Relaxed structures: HfNb2N

In HfNb2N, every Hf atom was replaced by Ti or Zr. Each began in the structure of HfNb2N, and the atoms and the lattice relaxed within its symmetry.

HfNb2N (P4/nmm), relaxed in LDA (Quantum ESPRESSO):
{"group": "P4/nmm", "origin": 2, "cell": {"a": 3.213, "c": 11.149}, "sites": [["Hf", "2c", 0.25, 0.25, 0.901], ["N", "2c", 0.25, 0.25, 0.0941], ["Nb", "2c", 0.25, 0.25, 0.2857], ["Nb", "2c", 0.25, 0.25, 0.5731]]}

HfNb2N (P4/nmm), relaxed in TM (VASP):
{"group": "P4/nmm", "origin": 2, "cell": {"a": 3.252, "c": 11.277}, "sites": [["Hf", "2c", 0.25, 0.25, 0.9006], ["N", "2c", 0.25, 0.25, 0.0931], ["Nb", "2c", 0.25, 0.25, 0.2853], ["Nb", "2c", 0.25, 0.25, 0.5732]]}

TiNb2N (P4/nmm), relaxed in PBEsol (our DFT code):
{"group": "P4/nmm", "origin": 2, "cell": {"a": 3.106, "c": 11.374}, "sites": [["N", "2c", 0.25, 0.25, 0.0906], ["Nb", "2c", 0.25, 0.25, 0.2731], ["Nb", "2c", 0.25, 0.25, 0.572], ["Ti", "2c", 0.25, 0.25, 0.9144]]}

TiNb2N (P4/nmm), relaxed in LDA (Quantum ESPRESSO):
{"group": "P4/nmm", "origin": 2, "cell": {"a": 3.078, "c": 11.312}, "sites": [["N", "2c", 0.25, 0.25, 0.0906], ["Nb", "2c", 0.25, 0.25, 0.2732], ["Nb", "2c", 0.25, 0.25, 0.5718], ["Ti", "2c", 0.25, 0.25, 0.9145]]}

TiNb2N (P4/nmm), relaxed in r2SCAN+SOC (our DFT code):
{"group": "P4/nmm", "origin": 2, "cell": {"a": 3.14, "c": 11.42}, "sites": [["N", "2c", 0.25, 0.25, 0.0901], ["Nb", "2c", 0.25, 0.25, 0.2729], ["Nb", "2c", 0.25, 0.25, 0.5726], ["Ti", "2c", 0.25, 0.25, 0.9141]]}

TiNb2N (P4/nmm), relaxed in TM (VASP):
{"group": "P4/nmm", "origin": 2, "cell": {"a": 3.128, "c": 11.447}, "sites": [["N", "2c", 0.25, 0.25, 0.0907], ["Nb", "2c", 0.25, 0.25, 0.2732], ["Nb", "2c", 0.25, 0.25, 0.5723], ["Ti", "2c", 0.25, 0.25, 0.9136]]}

TiNb2N (P4/nmm), relaxed in HSE06 (our DFT code):
{"group": "P4/nmm", "origin": 2, "cell": {"a": 3.14, "c": 11.315}, "sites": [["N", "2c", 0.25, 0.25, 0.0911], ["Nb", "2c", 0.25, 0.25, 0.273], ["Nb", "2c", 0.25, 0.25, 0.5726], ["Ti", "2c", 0.25, 0.25, 0.9157]]}

TiNb2N (P4/nmm), relaxed in HSE12s (our DFT code):
{"group": "P4/nmm", "origin": 2, "cell": {"a": 3.134, "c": 11.307}, "sites": [["N", "2c", 0.25, 0.25, 0.0906], ["Nb", "2c", 0.25, 0.25, 0.2723], ["Nb", "2c", 0.25, 0.25, 0.5728], ["Ti", "2c", 0.25, 0.25, 0.9157]]}

ZrNb2N (P4/nmm), relaxed in TM (VASP):
{"group": "P4/nmm", "origin": 2, "cell": {"a": 3.298, "c": 11.224}, "sites": [["N", "2c", 0.25, 0.25, 0.0981], ["Nb", "2c", 0.25, 0.25, 0.2875], ["Nb", "2c", 0.25, 0.25, 0.5735], ["Zr", "2c", 0.25, 0.25, 0.9005]]}

ZrNb2N (P4/nmm), relaxed in LDA (SIESTA):
{"group": "P4/nmm", "origin": 2, "cell": {"a": 3.257, "c": 11.135}, "sites": [["N", "2c", 0.25, 0.25, 0.0978], ["Nb", "2c", 0.25, 0.25, 0.2876], ["Nb", "2c", 0.25, 0.25, 0.5734], ["Zr", "2c", 0.25, 0.25, 0.9009]]}

TiNb2N (P4/nmm), held on the lattice of HfNb2N, relaxed in r2SCAN (our DFT code):
{"group": "P4/nmm", "origin": 2, "cell": {"a": 3.276, "c": 11.244}, "sites": [["N", "2c", 0.25, 0.25, 0.0909], ["Nb", "2c", 0.25, 0.25, 0.275], ["Nb", "2c", 0.25, 0.25, 0.5748], ["Ti", "2c", 0.25, 0.25, 0.9125]]}

TiNb2N (P4/nmm), held on the lattice of HfNb2N, relaxed in PBEsol (our DFT code):
{"group": "P4/nmm", "origin": 2, "cell": {"a": 3.244, "c": 11.205}, "sites": [["N", "2c", 0.25, 0.25, 0.0915], ["Nb", "2c", 0.25, 0.25, 0.2753], ["Nb", "2c", 0.25, 0.25, 0.574], ["Ti", "2c", 0.25, 0.25, 0.9132]]}

TiNb2N (P4/nmm), held on the lattice of HfNb2N, relaxed in r2SCAN+SOC (our DFT code):
{"group": "P4/nmm", "origin": 2, "cell": {"a": 3.275, "c": 11.246}, "sites": [["N", "2c", 0.25, 0.25, 0.0909], ["Nb", "2c", 0.25, 0.25, 0.2749], ["Nb", "2c", 0.25, 0.25, 0.5748], ["Ti", "2c", 0.25, 0.25, 0.9126]]}

TiNb2N (P4/nmm), held on the lattice of HfNb2N, relaxed in TM (VASP):
{"group": "P4/nmm", "origin": 2, "cell": {"a": 3.252, "c": 11.277}, "sites": [["N", "2c", 0.25, 0.25, 0.0916], ["Nb", "2c", 0.25, 0.25, 0.2753], ["Nb", "2c", 0.25, 0.25, 0.574], ["Ti", "2c", 0.25, 0.25, 0.912]]}

TiNb2N (P4/nmm), held on the lattice of HfNb2N, relaxed in HSE06 (our DFT code):
{"group": "P4/nmm", "origin": 2, "cell": {"a": 3.284, "c": 11.145}, "sites": [["N", "2c", 0.25, 0.25, 0.0915], ["Nb", "2c", 0.25, 0.25, 0.2747], ["Nb", "2c", 0.25, 0.25, 0.5752], ["Ti", "2c", 0.25, 0.25, 0.9134]]}

TiNb2N (P4/nmm), held on the lattice of HfNb2N, relaxed in HSE12s (our DFT code):
{"group": "P4/nmm", "origin": 2, "cell": {"a": 3.282, "c": 11.131}, "sites": [["N", "2c", 0.25, 0.25, 0.0909], ["Nb", "2c", 0.25, 0.25, 0.2739], ["Nb", "2c", 0.25, 0.25, 0.5754], ["Ti", "2c", 0.25, 0.25, 0.9132]]}

TiNb2N (P4/nmm), held on the lattice of HfNb2N, relaxed in LDA (SIESTA):
{"group": "P4/nmm", "origin": 2, "cell": {"a": 3.211, "c": 11.199}, "sites": [["N", "2c", 0.25, 0.25, 0.0909], ["Nb", "2c", 0.25, 0.25, 0.2752], ["Nb", "2c", 0.25, 0.25, 0.5736], ["Ti", "2c", 0.25, 0.25, 0.9132]]}
